Ag2FBr (R-3m)

The starting structure is that of AgBr (Fm-3m), with half of the Br replaced by F in one ordered arrangement.

How was it computed?
PBE: plane-wave DFT (GPAW), gave the structure
PET-MAD-S 1.6: machine-learned potential, relaxed for itself

Computing times, on virtual CPUs of a shared server
Method | k-points | One run
PBE (GPAW) | 9×9×9 | 3 min on 2 CPUs
MS2 (VASP) | 9×9×9 | not given
PET-MAD-S 1.6 | n/a | under 1 s on 1 CPU
One run is the wall time to compute the 4-atom cell from scratch, at fixed geometry with those k-points, plus any analysis of its bands, orbitals and charges, which differs between methods.

A machine-learned potential finds that this structure, once disturbed, distorts and gains at least 27 meV per atom. The formation energy's elemental references include the Br2 molecule.

Where are the atoms?
{"space_group": "R-3m (No. 166, hexagonal axes)", "abc_angstrom": [4.025, 4.025, 16.662], "angles": [90, 90, 120], "sites": [["F", "3b", 0, 0, 0.5], ["Br", "3a", 0, 0, 0], ["Ag", "6c", 0, 0, 0.2317]]}

What does the calculation predict?
Property | Method and value
Formation energy (eV/atom) | PBE gives −0.647, PET-MAD-S 1.6 gives −0.848
Volume per atom (Å³) | PBE gives 19.49, PET-MAD-S 1.6 gives 18.75
Bulk modulus (GPa) | PET-MAD-S 1.6 gives 52

It has no band gap in PBE.

What is known of its stability?
At 0 K, PET-MAD-S 1.6 finds no imaginary vibration in a supercell of 32 atoms.